Relaxed structures: IrCo2AgAl4

The Ag and Ir atoms of IrCo2AgAl4 were arranged in different patterns on the sites that they share. All patterns used one cell of 24 atoms with 6 of these sites, and the atoms and the lattice relaxed.

IrCo2AgAl4 (C2/m), R-3m order, relaxed in PBEsol:
{"group": "C2/m", "cell": {"a": 7.247, "b": 4.167, "c": 7.292, "beta": 109.65}, "sites": [["Ag", "2a", 0, 0, 0], ["Al", "4i", 0.1224, 0.5, 0.8659], ["Al", "4i", 0.1273, 0, 0.3827], ["Co", "4i", 0.2488, 0, 0.744], ["Ir", "2d", 0, 0.5, 0.5]]}
